Computed properties of AgCuCl2 (P4/mmm)

The starting structure is that of AgCl (Fm-3m), with 1/2 of the Ag replaced by Cu in one ordered arrangement.

Method
PBE: plane-wave DFT (GPAW), gave the structure
SevenNet-l3i5: machine-learned potential, relaxed for itself
r2SCAN+D3(BJ): meta-GGA DFT (VASP), at the PBE geometry

Computing times, on virtual CPUs of a shared server
Method | k-points | One run
PBE (GPAW) | 9×9×7 | 61 s on 2 CPUs
r2SCAN+D3(BJ) (VASP) | 9×9×7 | not given
SevenNet-l3i5 | n/a | under 1 s on 1 CPU
One run is the wall time to compute the 4-atom cell from scratch, at fixed geometry with those k-points, plus any analysis of its bands, orbitals and charges, which differs between methods.

A machine-learned potential finds that this structure, once disturbed, distorts and gains at least 140 meV per atom.

Properties
Property | PBE | SevenNet-l3i5 | r2SCAN+D3(BJ)
Band gap (eV) | 0.04 | n/a | 0.49
Formation energy (eV/atom) | −0.299 | −0.282 | n/a
Volume per atom (Å³) | 19.84 | 19.85 | n/a
Bulk modulus (GPa) | n/a | 52 | n/a
Highest TO phonon at Γ (cm⁻¹) | 205 | 204 | n/a

Stability
At 0 K, PBE finds it unstable, with imaginary vibration at the zone centre (down to 97i cm⁻¹).

Structure
The crystal is tetragonal (P4/mmm). Its primitive cell in extended XYZ format, in Å:
4
Lattice="3.8306 0 0 0 3.8306 0 0 0 5.4071" pbc="T T T"
Cl 0 0 2.704
Cl 1.915 1.915 0
Cu 1.915 1.915 2.704
Ag 0 0 0

Cu has 6 Cl at 2.70 to 2.71 Å; Ag has 6 Cl at 2.70 to 2.71 Å.